Computed properties of V4CN (C2/m)

This crystal was derived from Ta4CN (C2/m) by replacing Ta by V.

The geometry is from r2SCAN (our DFT code, 500 eV cutoff) under symmetry constraints. Values from PBEsol (our DFT code) follow a separate relaxation.

Computing times, on virtual CPUs of a shared AMD EPYC server
Method | k-points | One run
r2SCAN (our DFT code) | 11×7×11 | 81 s on 1 CPU
PBEsol (our DFT code) | 11×7×11 | 54 s on 1 CPU
MS-PBEl (VASP) | 11×7×11 | not given
revTPSS (VASP) | 11×7×11 | not given
HSE06 (our DFT code) | 9×6×9 | 62 s on 4 CPUs
PBEsol+DMFT (w2dynamics) | 12×8×12 | not given
One run is the wall time to compute the 6-atom cell from scratch, at fixed geometry with those k-points, plus any analysis of its bands, orbitals and charges, which differs between methods. DMFT's k-points and times are for primitive cells, which can have fewer atoms, and one run covers its bands and all the iterations of its loop.

The formation energy's elemental references include diamond-cubic C. The plasma energy is the unscreened one, from the bands' slopes on the Fermi surface, which was sampled on a fine grid of its own, and not on the k-mesh. It is not the plasmon's energy, which is shifted by transitions between bands. Among metals that have been measured, Drude fits to optical data mostly come within 10% of such values for simple and noble metals. They are up to about 40% lower for transition metals and their compounds, and lower still for strongly correlated ones. The mean over directions is a root mean square. The resistivity is only the part that phonons cause in a perfect, ordered crystal, by the Boltzmann equation with harmonic phonons and no thermal expansion. In tests, half of 74 compounds measured 1.1 to 2 times r2SCAN's value, or 1.2 to 2.1 times PBEsol's, in part from their defects. A quarter measured more, carbides often several times as much, and a few about a third less than was computed. The mean over directions is the inverse of the mean conductivity, and is near a polycrystal's value.

The crystal is monoclinic (C2/m). Its primitive cell in fractional coordinates:
a, b, c = 2.869, 4.97, 5.295 Å; α, β, γ = 117.98°, 105.72°, 90°
C 0 0 0
N 0.5 0.5 0
V 0.1264 0.7925 0.2528
V 0.8736 0.2075 0.7472
V 0.3736 0.705 0.7471
V 0.6264 0.295 0.2529

Property | Method and value
Formation energy (eV/atom) | r2SCAN gives −0.833, PBEsol gives −0.813
Volume per atom (Å³) | r2SCAN gives 10.58, PBEsol gives 10.42
Resistivity from phonons at 300 K (mean over directions), in μΩ cm | r2SCAN gives 19.9, PBEsol gives 17.5
Drude plasma energy (mean over directions), in eV | r2SCAN gives 4.19, PBEsol gives 4.03

It has no band gap in r2SCAN, and the states at the Fermi level are mainly V d. It has none in HSE06 either. Dynamical mean-field theory (PBEsol+DMFT in w2dynamics; U = 5.8 eV and J = 0.64 eV on V d; a static U of 6 eV on N p) describes the paramagnet at 600 K. Such results depend on U and J, and some true Mott insulators stay metals. The paramagnet is a Fermi liquid. It has a mass enhancement of 1.3 and no large unscreened d moment.

At 0 K, r2SCAN finds no imaginary vibration in a supercell of 192 atoms.